Pd2Ni2SiGe3 (Pm)

The starting structure is that of NiGe (Pnma), with 1/2 of the Ni replaced by Pd and 1/4 of the Ge replaced by Si in one ordered arrangement.

We optimised the atoms and lattice with plane-wave PBEsol, keeping the symmetry. For comparison we relaxed it with the machine-learned potential PET-OMat-S.

Computing times, on virtual CPUs of a shared Intel Xeon (Granite Rapids) server
Method | k-points | One run
PBEsol | 7×11×7 | 5.5 min on 1 CPU
r2SCAN | 7×11×7 | 5.9 min on 1 CPU
PET-OMat-S | n/a | under 1 s on 1 CPU
One run is the wall time to compute the 8-atom cell from scratch, at fixed geometry with those k-points, plus any analysis of its bands, orbitals and charges, which differs between methods.

The density of states is a broadened average over interpolated bands, and can be 20% or more from the value at the Fermi level itself. The properties listed below are for a state with no moment on Ni.

The crystal is monoclinic (Pm). Its primitive cell in extended XYZ format, in Å:
8
Lattice="0 5.484 0 3.4854 0 0 0 0.0226 -5.9538" pbc="T T T"
Si 1.743 1.717 -5.465
Ni 1.743 2.714 -1.822
Ni 0 0.081 -4.837
Ge 0 3.697 -0.514
Ge 0 1.053 -2.47
Ge 1.743 4.535 -3.502
Pd 0 2.772 -4.134
Pd 1.743 5.457 -1.071

Method | Formation energy (eV/atom) | Volume per atom (Å³) | Bulk modulus (GPa) | Density of states at E_F (states/eV per atom)
PBEsol | −0.437 | 14.23 | n/a | 0.30
PET-OMat-S | −0.354 | 14.84 | 128 | n/a

It has no band gap in PBEsol.

At 0 K, PET-OMat-S finds no imaginary vibration in a supercell of 16 atoms.